Relaxed structures: NaAc2FeO6

In NaAc2FeO6, every O atom was replaced by S or Se. Each began in the structure of NaAc2FeO6, and the atoms and the lattice relaxed within its symmetry.

NaAc2FeO6 (Fm-3m), spin-polarized, not the ground state, unstable to distortion according to a learned potential, relaxed in PBEsol (our DFT code):
{"group": "Fm-3m", "cell": {"a": 7.886}, "sites": [["Ac", "8c", 0.25, 0.25, 0.25], ["Fe", "4b", 0, 0, 0.5], ["Na", "4a", 0, 0, 0], ["O", "24e", 0, 0, 0.2685]]}

NaAc2FeO6 (Fm-3m), spin-polarized, not the ground state, unstable to distortion according to a learned potential, relaxed in BEEF-vdW (VASP):
{"group": "Fm-3m", "cell": {"a": 8.036}, "sites": [["Ac", "8c", 0.25, 0.25, 0.25], ["Fe", "4b", 0, 0, 0.5], ["Na", "4a", 0, 0, 0], ["O", "24e", 0, 0, 0.2684]]}

NaAc2FeO6 (Fm-3m), spin-polarized, not the ground state, unstable to distortion according to a learned potential, relaxed in r2SCAN+rVV10 (our DFT code):
{"group": "Fm-3m", "cell": {"a": 7.913}, "sites": [["Ac", "8c", 0.25, 0.25, 0.25], ["Fe", "4b", 0, 0, 0.5], ["Na", "4a", 0, 0, 0], ["O", "24e", 0, 0, 0.2688]]}

NaAc2FeS6 (Fm-3m), spin-polarized, unstable to distortion according to a learned potential, relaxed in PBEsol (our DFT code):
{"group": "Fm-3m", "cell": {"a": 9.373}, "sites": [["Ac", "8c", 0.25, 0.25, 0.25], ["Fe", "4b", 0, 0, 0.5], ["Na", "4a", 0, 0, 0], ["S", "24e", 0, 0, 0.264]]}

NaAc2FeS6 (Fm-3m), spin-polarized, unstable to distortion according to a learned potential, relaxed in BEEF-vdW (VASP):
{"group": "Fm-3m", "cell": {"a": 9.571}, "sites": [["Ac", "8c", 0.25, 0.25, 0.25], ["Fe", "4b", 0, 0, 0.5], ["Na", "4a", 0, 0, 0], ["S", "24e", 0, 0, 0.2641]]}

NaAc2FeS6 (Fm-3m), spin-polarized, unstable to distortion according to a learned potential, relaxed in r2SCAN+rVV10 (our DFT code):
{"group": "Fm-3m", "cell": {"a": 9.491}, "sites": [["Ac", "8c", 0.25, 0.25, 0.25], ["Fe", "4b", 0, 0, 0.5], ["Na", "4a", 0, 0, 0], ["S", "24e", 0, 0, 0.2631]]}

NaAc2FeSe6 (Fm-3m), spin-polarized, unstable to distortion according to a learned potential, relaxed in PBEsol (our DFT code):
{"group": "Fm-3m", "cell": {"a": 9.818}, "sites": [["Ac", "8c", 0.25, 0.25, 0.25], ["Fe", "4b", 0, 0, 0.5], ["Na", "4a", 0, 0, 0], ["Se", "24e", 0, 0, 0.2628]]}

NaAc2FeSe6 (Fm-3m), spin-polarized, unstable to distortion according to a learned potential, relaxed in BEEF-vdW (VASP):
{"group": "Fm-3m", "cell": {"a": 10.058}, "sites": [["Ac", "8c", 0.25, 0.25, 0.25], ["Fe", "4b", 0, 0, 0.5], ["Na", "4a", 0, 0, 0], ["Se", "24e", 0, 0, 0.2628]]}

NaAc2FeSe6 (Fm-3m), spin-polarized, unstable to distortion according to a learned potential, relaxed in r2SCAN+rVV10 (our DFT code):
{"group": "Fm-3m", "cell": {"a": 9.959}, "sites": [["Ac", "8c", 0.25, 0.25, 0.25], ["Fe", "4b", 0, 0, 0.5], ["Na", "4a", 0, 0, 0], ["Se", "24e", 0, 0, 0.2609]]}
